Computed properties of LaAu3Cu2 (P6/mmm)

LaAu3Cu2 was built from LaNi3Cu2 (P6/mmm) by replacing Ni by Au.

The DFT code relaxed the cell in r2SCAN, with the DFT code's soft PAW datasets, plane waves to 500 eV, Gaussian smearing of 0.1 eV. A copy was also relaxed with PBEsol.

Computing times, on virtual CPUs of a shared AMD EPYC server
Method | k-points | One run
r2SCAN | 8×8×9 | 36 s on 1 CPU
PBEsol | 8×8×9 | 29 s on 1 CPU
r2SCAN+rVV10 | 8×8×9 | 22 s on 1 CPU
HSE06 | 7×7×7 | 40 s on 6 CPUs
One run is the wall time to compute the 6-atom cell from scratch, at fixed geometry with those k-points, plus any analysis of its bands, orbitals and charges, which differs between methods.

The plasma energy is the unscreened one, from the bands' slopes on the Fermi surface, which was sampled on a fine grid of its own, and not on the k-mesh. It is not the plasmon's energy, which is shifted by transitions between bands. Among metals that have been measured, Drude fits to optical data mostly come within 10% of such values for simple and noble metals. They are up to about 40% lower for transition metals and their compounds, and lower still for strongly correlated ones. The mean over directions is a root mean square, and can be far from the value in any one direction: here the values in the basal plane and along c differ by a factor of up to 1.5. Spin-orbit coupling can matter with Au: in tests on metals with 5d elements, it lowered the plasma energy by 5% typically and 17% at most. The resistivity is only the part that phonons cause in a perfect, ordered crystal, by the Boltzmann equation with harmonic phonons and no thermal expansion. In tests, half of 74 compounds measured 1.1 to 2 times r2SCAN's value, or 1.2 to 2.1 times PBEsol's, in part from their defects. A quarter measured more, carbides often several times as much, and a few about a third less than was computed. Spin-orbit coupling is left out, and can matter with Au: in tests with Ta, W, Re, Ir and Pt, leaving it out put the resistivity 4 to 36% low. The mean over directions is the inverse of the mean conductivity, and is near a polycrystal's value.

Property | Method and value
Formation energy (eV/atom) | r2SCAN gives −0.400, PBEsol gives −0.366
Volume per atom (Å³) | r2SCAN gives 18.89, PBEsol gives 18.32
Resistivity from phonons at 300 K (mean over directions), in μΩ cm | PBEsol gives 24.0
Drude plasma energy (mean over directions), in eV | r2SCAN gives 5.38, PBEsol gives 5.17

It has no band gap in r2SCAN. It has none in HSE06 either.

At 0 K, r2SCAN finds an imaginary vibration in a supercell of 72 atoms, which may only come from too few k-points, though PBEsol finds no imaginary vibration in a supercell of 72 atoms.

The crystal is hexagonal (P6/mmm). Its primitive cell in extended XYZ format, in Å:
6
Lattice="5.6301 0 0 -2.815 4.8758 0 0 0 4.1288" pbc="T T T"
Au 2.815 0 2.064
Au 1.408 2.438 2.064
Au -1.408 2.438 2.064
Cu 0 3.251 0
Cu 2.815 1.625 0
La 0 0 0